Relaxed structures: MoRh3Zn2

Films of MoRh3Zn2 with (110) faces were cut to different thicknesses. Each has the bulk's composition, and bare surfaces. The in-plane lattice was held at the bulk's, and all atoms relaxed.

MoRh3Zn2 (P4/mmm), relaxed in PBEsol:
{"group": "P4/mmm", "cell": {"a": 2.824, "c": 10.186}, "sites": [["Mo", "1a", 0, 0, 0], ["Rh", "1d", 0.5, 0.5, 0.5], ["Rh", "2h", 0.5, 0.5, 0.1754], ["Zn", "2g", 0, 0, 0.3411]]}

MoRh3Zn2 (P4/mmm), relaxed in r2SCAN+rVV10:
{"group": "P4/mmm", "cell": {"a": 2.84, "c": 10.1}, "sites": [["Mo", "1a", 0, 0, 0], ["Rh", "1d", 0.5, 0.5, 0.5], ["Rh", "2h", 0.5, 0.5, 0.1771], ["Zn", "2g", 0, 0, 0.342]]}

The (110) surface of MoRh3Zn2 (P4/mmm), 4.0 Å film, relaxed in r2SCAN:
12
Lattice="10.1529 0 0 0 4.0258 0 0 0 14.9967" pbc="T T F"
Zn 3.468 2.013 6.33
Zn 6.685 2.013 6.33
Rh 1.801 0 6.544
Rh 8.352 0 6.544
Rh 5.076 0 6.619
Mo 0 2.013 6.707
Mo 0 0 8.29
Rh 5.076 2.013 8.378
Rh 1.801 2.013 8.452
Rh 8.352 2.013 8.452
Zn 3.468 0 8.666
Zn 6.685 0 8.666

The (110) surface of MoRh3Zn2 (P4/mmm), 4.0 Å film, relaxed in PBEsol:
12
Lattice="10.1862 0 0 0 3.9933 0 0 0 14.9967" pbc="T T F"
Zn 3.466 1.997 6.333
Zn 6.72 1.997 6.333
Rh 1.793 0 6.554
Rh 5.093 0 6.638
Rh 8.394 0 6.554
Mo 0 1.997 6.698
Mo 0 0 8.299
Rh 1.793 1.997 8.443
Rh 5.093 1.997 8.359
Rh 8.394 1.997 8.443
Zn 3.466 0 8.663
Zn 6.72 0 8.663

The (110) surface of MoRh3Zn2 (P4/mmm), 4.0 Å film, relaxed in r2SCAN+rVV10:
12
Lattice="10.1011 0 0 0 4.0156 0 0 0 14.9967" pbc="T T F"
Zn 3.451 2.008 6.325
Zn 6.65 2.008 6.325
Rh 1.797 0 6.545
Rh 8.305 0 6.545
Rh 5.051 0 6.619
Mo 0 2.008 6.701
Mo 0 0 8.295
Rh 5.051 2.008 8.378
Rh 1.797 2.008 8.451
Rh 8.305 2.008 8.451
Zn 3.451 0 8.672
Zn 6.65 0 8.672

The (110) surface of MoRh3Zn2 (P4/mmm), 6.0 Å film, relaxed in r2SCAN:
18
Lattice="10.1529 0 0 0 4.0258 0 0 0 16.9933" pbc="T T F"
Zn 3.482 2.013 6.35
Zn 6.671 2.013 6.35
Rh 1.697 0 6.508
Rh 5.076 0 6.502
Rh 8.456 0 6.508
Mo 0 2.013 6.719
Mo 0 0 8.497
Zn 3.469 0 8.497
Zn 6.684 0 8.497
Rh 1.828 2.013 8.497
Rh 5.076 2.013 8.497
Rh 8.325 2.013 8.497
Mo 0 2.013 10.274
Rh 1.697 0 10.485
Rh 5.076 0 10.492
Rh 8.456 0 10.485
Zn 3.482 2.013 10.643
Zn 6.671 2.013 10.643

The (110) surface of MoRh3Zn2 (P4/mmm), 6.0 Å film, relaxed in PBEsol:
18
Lattice="10.1862 0 0 0 3.9933 0 0 0 16.9933" pbc="T T F"
Zn 3.487 1.997 6.362
Zn 6.699 1.997 6.362
Rh 1.708 0 6.531
Rh 5.093 0 6.528
Rh 8.479 0 6.531
Mo 0 1.997 6.718
Mo 0 0 8.497
Zn 3.472 0 8.497
Zn 6.714 0 8.497
Rh 1.818 1.997 8.497
Rh 5.093 1.997 8.497
Rh 8.368 1.997 8.497
Mo 0 1.997 10.276
Rh 1.708 0 10.462
Rh 5.093 0 10.465
Rh 8.479 0 10.462
Zn 3.487 1.997 10.632
Zn 6.699 1.997 10.632

The (110) surface of MoRh3Zn2 (P4/mmm), 6.0 Å film, relaxed in r2SCAN+rVV10:
18
Lattice="10.1011 0 0 0 4.0156 0 0 0 16.9933" pbc="T T F"
Zn 3.463 2.008 6.348
Zn 6.638 2.008 6.348
Rh 1.7 0 6.513
Rh 5.051 0 6.502
Rh 8.401 0 6.513
Mo 0 2.008 6.716
Mo 0 0 8.497
Zn 3.454 0 8.497
Zn 6.647 0 8.497
Rh 1.824 2.008 8.497
Rh 5.051 2.008 8.497
Rh 8.277 2.008 8.497
Mo 0 2.008 10.277
Rh 1.7 0 10.48
Rh 5.051 0 10.491
Rh 8.401 0 10.48
Zn 3.463 2.008 10.645
Zn 6.638 2.008 10.645

The (110) surface of MoRh3Zn2 (P4/mmm), 8.0 Å film, relaxed in r2SCAN:
24
Lattice="10.1529 0 0 0 4.0258 0 0 0 18.99" pbc="T T F"
Zn 3.452 2.013 6.324
Zn 6.701 2.013 6.324
Rh 5.076 0 6.409
Rh 1.705 0 6.535
Rh 8.448 0 6.535
Mo 0 2.013 6.792
Zn 3.521 0 8.432
Zn 6.631 0 8.432
Rh 5.076 2.013 8.439
Mo 0 0 8.527
Rh 1.862 2.013 8.508
Rh 8.291 2.013 8.508
Rh 1.862 0 10.481
Rh 8.291 0 10.481
Mo 0 2.013 10.463
Rh 5.076 0 10.551
Zn 3.521 2.013 10.558
Zn 6.631 2.013 10.558
Mo 0 0 12.198
Rh 1.705 2.013 12.455
Rh 8.448 2.013 12.455
Rh 5.076 2.013 12.581
Zn 3.452 0 12.666
Zn 6.701 0 12.666

The (110) surface of MoRh3Zn2 (P4/mmm), 8.0 Å film, relaxed in PBEsol:
24
Lattice="10.1862 0 0 0 3.9933 0 0 0 18.99" pbc="T T F"
Zn 3.458 1.997 6.344
Zn 6.728 1.997 6.344
Rh 5.093 0 6.45
Rh 1.709 0 6.56
Rh 8.477 0 6.56
Mo 0 1.997 6.797
Zn 3.523 0 8.449
Zn 6.663 0 8.449
Rh 5.093 1.997 8.444
Mo 0 0 8.533
Rh 1.852 1.997 8.515
Rh 8.335 1.997 8.515
Rh 1.852 0 10.475
Rh 5.093 0 10.546
Rh 8.335 0 10.475
Mo 0 1.997 10.457
Zn 3.523 1.997 10.541
Zn 6.663 1.997 10.541
Mo 0 0 12.193
Rh 1.709 1.997 12.43
Rh 8.477 1.997 12.43
Rh 5.093 1.997 12.54
Zn 3.458 0 12.646
Zn 6.728 0 12.646

The (110) surface of MoRh3Zn2 (P4/mmm), 8.0 Å film, relaxed in r2SCAN+rVV10:
24
Lattice="10.1011 0 0 0 4.0156 0 0 0 18.99" pbc="T T F"
Zn 3.433 2.008 6.327
Zn 6.668 2.008 6.327
Rh 5.051 0 6.415
Rh 1.7 0 6.538
Rh 8.402 0 6.538
Mo 0 2.008 6.795
Zn 3.504 0 8.434
Zn 6.597 0 8.434
Rh 5.051 2.008 8.442
Mo 0 0 8.532
Rh 1.858 2.008 8.511
Rh 8.243 2.008 8.511
Rh 1.858 0 10.479
Rh 5.051 0 10.548
Rh 8.243 0 10.479
Mo 0 2.008 10.458
Zn 3.504 2.008 10.556
Zn 6.597 2.008 10.556
Mo 0 0 12.195
Rh 1.7 2.008 12.452
Rh 8.402 2.008 12.452
Rh 5.051 2.008 12.575
Zn 3.433 0 12.663
Zn 6.668 0 12.663
